Magnetic moments of PdV2O4 (Imma)

The starting structure is that of NiFe2O4 (Imma), with Fe replaced by V, and Ni replaced by Pd.

VASP relaxed the atoms and the lattice in PBE+U, with PBE PAW potentials (O, V_pv, Pd), a 520 eV cutoff, Gaussian smearing of 0.05 eV, U = 3.25 eV on V d and 5×5×5 k-points along the computed cell's own vectors. r2SCAN was run once at that geometry, with no U, from the same starting spins. The spins are collinear and spin–orbit coupling is left out, so no moment has an orbital part. An atom's moment is the part within a sphere round it, so the atoms' moments needn't add up to the cell's. In a test, such moments on V to Ni lay typically 0.2 to 0.4 μB from measured ordered moments. In a test, a search of spin orders like the one below ended with antiparallel spins for three in four known antiferromagnets, and with parallel ones for seven in eight ferromagnets.

Computing times, on virtual CPUs of a shared server
Method | k-points | Work | Runs | Total CPU time
PBE+U (VASP) | 5×5×5 | 1 cell of 14 atoms, relaxed | 7 | 4.5 h
r2SCAN (VASP) | 5×5×5 | 1 cell of 14 atoms, fixed geometry | 1 | 33 min
A total includes any relaxation, mostly from another method's geometry, and further runs for band edges, spin states, other properties or references, whose cells and meshes can differ.

In a metal, r2SCAN tends to overstate moments. The PBE+U formation energy is against the pure elements, each relaxed by the same method but with no U on V. It includes the fitted corrections of Wang et al. (2021) that the Materials Project uses: −0.687 eV for each O and −1.700 eV for each V. In a test on known compounds, such values lay typically 0.05 eV per atom from measured enthalpies, and over 0.18 in one case of ten. It doesn't show whether the crystal is stable against other compounds.

The crystal is orthorhombic, Imma (No. 74), with a = 6.079 Å, b = 6.282 Å, c = 8.732 Å. These and the sites are of the conventional cell, and the computed one has 14 atoms.

Element | Site | Position | Spin moment in PBE+U (μB) | Spin moment in r2SCAN (μB)
O | 8h | 0, 0.5116, 0.2328 | −0.21 | −0.08
O | 8i | 0.2311, 3/4, 0.0079 | −0.11 | −0.02
V | 4e | 0, 1/4, 0.6323 | 1.74 | 1.54
V | 4a | 0, 0, 0 | 1.95 | 2.00
Pd | 4c | 1/4, 1/4, 1/4 | −1.14 | 0.22

Property | Method and value
Net spin moment of the 14-atom cell | PBE+U gives 4.01 μB, r2SCAN gives 7.67 μB
Formation energy | PBE+U gives −1.812 eV/atom
Volume | PBE+U gives 11.91 Å³ per atom

In PBE+U the state given has antiparallel spins that don't cancel, and no gap or one of under 0.1 eV. Its spins started with sizes of 3 μB on V. The crystal was first relaxed from a start with parallel spins, and two other patterns of signs were then tried at that geometry. The first state is the one given. The nearest other had antiparallel spins that cancel, and lay 122 meV per atom of V above it. An order that wasn't tried may lie lower. The relaxation kept the symmetry of the atoms and their starting spins. Any distortions of under 0.02 Å were then averaged out. r2SCAN reached another spin state than PBE+U did.